Relaxed structures: Sn3SiO8

In Sn3SiO8, a fraction x of the Sn atoms was replaced by Hf. Every composition used one cell of 12 atoms with 3 of these sites, and the atoms and the lattice relaxed.

Sn3SiO8 (R-3), relaxed in PBE (GPAW):
{"group": "R-3", "cell": {"a": 6.964, "c": 8.895}, "sites": [["O", "6c", 0, 0, 0.1428], ["O", "18f", 0.0531, 0.2496, 0.6079], ["Si", "3b", 0, 0, 0.5], ["Sn", "9d", 0, 0.5, 0.5]]}

Hf2SnSiO8 (P-1), unstable to distortion according to a learned potential, relaxed in PBE (GPAW) (doubtful):
{"group": "P-1", "cell": {"a": 5.007, "b": 5.02, "c": 5.069, "alpha": 84.66, "beta": 89.39, "gamma": 89.25}, "sites": [["Hf", "1b", 0, 0, 0.5], ["Hf", "1d", 0.5, 0, 0], ["O", "2i", 0.1538, 0.1518, 0.1399], ["O", "2i", 0.2182, 0.6601, 0.3013], ["O", "2i", 0.3247, 0.2101, 0.6345], ["O", "2i", 0.3371, 0.6816, 0.7728], ["Si", "1h", 0.5, 0.5, 0.5], ["Sn", "1c", 0, 0.5, 0]]}

Hf3SiO8 (R-3), unstable to distortion according to a learned potential, relaxed in PBE (GPAW) (doubtful):
{"group": "R-3", "cell": {"a": 6.989, "c": 9.042}, "sites": [["Hf", "9d", 0, 0.5, 0.5], ["O", "6c", 0, 0, 0.1498], ["O", "18f", 0.0769, 0.4921, 0.2717], ["Si", "3b", 0, 0, 0.5]]}
